Relaxed structures: Ru3Co6Cu5

The amount of Au in Ru3Co6Cu5 was varied, by putting it in place of one Ru atom (site 2 of 3) in cells of 42 and 28 atoms. In each cell the atoms and the lattice relaxed.

Ru3Co6Cu5 (P3m1), spin-polarized, relaxed in r2SCAN (doubtful):
{"group": "P3m1", "cell": {"a": 2.57, "c": 28.914}, "sites": [["Co", "1b", "1/3", "2/3", 0.6123], ["Co", "1b", "1/3", "2/3", 0.7558], ["Co", "1b", "1/3", "2/3", 0.8893], ["Co", "1c", "2/3", "1/3", 0.1032], ["Co", "1c", "2/3", "1/3", 0.2473], ["Co", "1c", "2/3", "1/3", 0.8226], ["Cu", "1b", "1/3", "2/3", 0.0319], ["Cu", "1b", "1/3", "2/3", 0.465], ["Cu", "1c", "2/3", "1/3", 0.3939], ["Cu", "1c", "2/3", "1/3", 0.6842], ["Cu", "1c", "2/3", "1/3", 0.9607], ["Ru", "1b", "1/3", "2/3", 0.1749], ["Ru", "1b", "1/3", "2/3", 0.3174], ["Ru", "1c", "2/3", "1/3", 0.5417]]}

Au substituting for Ru (site 2 of 3) in Ru3Co6Cu5 (P3m1), 11.1% Au, spin-polarized, relaxed in PBEsol:
{"group": "P31m", "cell": {"a": 4.437, "c": 28.588}, "sites": [["Au", "1a", 0, 0, 0.3233], ["Co", "1a", 0, 0, 0.6133], ["Co", "1a", 0, 0, 0.7557], ["Co", "1a", 0, 0, 0.8888], ["Co", "2b", "1/3", "2/3", 0.6133], ["Co", "2b", "1/3", "2/3", 0.7556], ["Co", "2b", "1/3", "2/3", 0.8888], ["Co", "3c", 0, 0.3329, 0.1024], ["Co", "3c", 0, 0.3333, 0.8223], ["Co", "3c", 0, 0.3348, 0.2436], ["Cu", "1a", 0, 0, 0.0315], ["Cu", "1a", 0, 0, 0.4673], ["Cu", "2b", "1/3", "2/3", 0.0315], ["Cu", "2b", "1/3", "2/3", 0.4678], ["Cu", "3c", 0, 0.3333, 0.9598], ["Cu", "3c", 0, 0.3333, 0.6845], ["Cu", "3c", 0, 0.3448, 0.3962], ["Ru", "1a", 0, 0, 0.1732], ["Ru", "2b", "1/3", "2/3", 0.1722], ["Ru", "2b", "1/3", "2/3", 0.3144], ["Ru", "3c", 0, 0.333, 0.5444]]}

Au substituting for Ru (site 2 of 3) in Ru3Co6Cu5 (P3m1), 11.1% Au, spin-polarized, relaxed in r2SCAN (doubtful):
{"group": "P31m", "cell": {"a": 4.466, "c": 29.088}, "sites": [["Au", "1a", 0, 0, 0.3251], ["Co", "1a", 0, 0, 0.6137], ["Co", "1a", 0, 0, 0.7561], ["Co", "1a", 0, 0, 0.8882], ["Co", "2b", "1/3", "2/3", 0.6136], ["Co", "2b", "1/3", "2/3", 0.756], ["Co", "2b", "1/3", "2/3", 0.8884], ["Co", "3c", 0, 0.3279, 0.2459], ["Co", "3c", 0, 0.3335, 0.8222], ["Co", "3c", 0, 0.3398, 0.1006], ["Cu", "1a", 0, 0, 0.0303], ["Cu", "1a", 0, 0, 0.4671], ["Cu", "2b", "1/3", "2/3", 0.0295], ["Cu", "2b", "1/3", "2/3", 0.4676], ["Cu", "3c", 0, 0.3327, 0.9591], ["Cu", "3c", 0, 0.3334, 0.6849], ["Cu", "3c", 0, 0.3454, 0.3974], ["Ru", "1a", 0, 0, 0.1681], ["Ru", "2b", "1/3", "2/3", 0.1737], ["Ru", "2b", "1/3", "2/3", 0.3165], ["Ru", "3c", 0, 0.333, 0.5434]]}

Au substituting for Ru (site 2 of 3) in Ru3Co6Cu5 (P3m1), 16.7% Au, spin-polarized, relaxed in PBEsol (doubtful):
28
Lattice="2.5682 0 0 -1.2841 2.2241 0 0 0 57.2225" pbc="T T T"
Cu 0 1.483 0.783
Co 1.284 0.741 2.809
Ru 0 1.483 4.812
Co 1.284 0.741 6.81
Au 0 1.483 9.136
Cu 1.284 0.741 11.477
Cu 0 1.483 13.503
Ru 1.284 0.741 15.695
Co 0 1.483 17.661
Cu 1.284 0.741 19.692
Co 0 1.483 21.725
Co 1.284 0.741 23.626
Co 0 1.483 25.525
Cu 1.284 0.741 27.554
Cu 0 1.483 29.6
Co 1.284 0.741 31.626
Ru 0 1.483 33.637
Co 1.284 0.741 35.675
Ru 0 1.483 37.672
Cu 1.284 0.741 39.86
Cu 0 1.483 41.909
Ru 1.284 0.741 44.103
Co 0 1.483 46.068
Cu 1.284 0.741 48.1
Co 0 1.483 50.132
Co 1.284 0.741 52.033
Co 0 1.483 53.932
Cu 1.284 0.741 55.96

Au substituting for Ru (site 2 of 3) in Ru3Co6Cu5 (P3m1), 16.7% Au, spin-polarized, relaxed in r2SCAN (doubtful):
28
Lattice="2.5849 0 0 -1.2924 2.2385 0 0 0 58.0206" pbc="T T T"
Cu 0 1.492 0.768
Co 1.292 0.746 2.817
Ru 0 1.492 4.869
Co 1.292 0.746 6.914
Au 0 1.492 9.285
Cu 1.292 0.746 11.651
Cu 0 1.492 13.675
Ru 1.292 0.746 15.885
Co 0 1.492 17.922
Cu 1.292 0.746 19.994
Co 0 1.492 22.057
Co 1.292 0.746 23.974
Co 0 1.492 25.89
Cu 1.292 0.746 27.945
Cu 0 1.492 29.997
Co 1.292 0.746 32.05
Ru 0 1.492 34.111
Co 1.292 0.746 36.195
Ru 0 1.492 38.215
Cu 1.292 0.746 40.417
Cu 0 1.492 42.467
Ru 1.292 0.746 44.675
Co 0 1.492 46.71
Cu 1.292 0.746 48.781
Co 0 1.492 50.845
Co 1.292 0.746 52.763
Co 0 1.492 54.68
Cu 1.292 0.746 56.736
